Relaxed structures: Ir3Co3Al2

The amount of Ni in Ir3Co3Al2 was varied, by putting it in place of one Co atom in cells of 24 and 16 atoms. In each cell the atoms and the lattice relaxed.

Ni substituting for Co in Ir3Co3Al2 (P-6m2), 11.1% Ni, spin-polarized, relaxed in PBEsol (Quantum ESPRESSO):
24
Lattice="2.6636 4.6339 -4.1041 2.6636 -4.6339 -4.1041 -5.3242 0 -4.1023" pbc="T T T"
Ir 0.001 -1.536 -10.249
Ir -1.323 0.751 -10.246
Ir 1.323 0.752 -10.236
Al -0.019 -3.081 -8.202
Co 1.372 -0.792 -8.202
Co 3.97 -0.766 -8.208
Co -1.37 -0.748 -8.201
Co -0.001 1.581 -8.202
Al -2.665 -1.57 -6.179
Ir 0.001 -1.533 -6.155
Ir 1.323 0.762 -6.166
Al 0.001 3.084 -6.155
Al 2.668 -1.57 -6.132
Ir -1.32 0.762 -6.145
Al 0.021 -3.081 -4.109
Ni 2.664 -3.093 -4.104
Co -3.967 -0.766 -4.103
Co -1.369 -0.792 -4.109
Co 1.373 -0.748 -4.109
Co 0.004 1.581 -4.109
Al 2.664 1.57 -4.104
Ir 0.002 -1.536 -2.062
Ir -1.32 0.752 -2.074
Ir 1.326 0.751 -2.064

Ni substituting for Co in Ir3Co3Al2 (P-6m2), 16.7% Ni, spin-polarized, relaxed in PBEsol (Quantum ESPRESSO):
16
Lattice="5.3256 0 0 -2.6628 4.642 0 0 0 8.2099" pbc="T T T"
Ni 0 1.549 0
Al 2.663 1.566 0
Co -1.319 3.913 0
Co 1.319 3.913 0
Al 0 3.071 1.991
Ir 1.322 0.751 2.077
Ir 4.004 0.751 2.077
Ir 2.663 3.099 2.057
Co 0 1.602 4.105
Al 2.663 1.561 4.105
Co -1.269 3.844 4.105
Co 1.269 3.844 4.105
Ir 1.322 0.751 6.133
Ir 4.004 0.751 6.133
Al 0 3.071 6.219
Ir 2.663 3.099 6.153
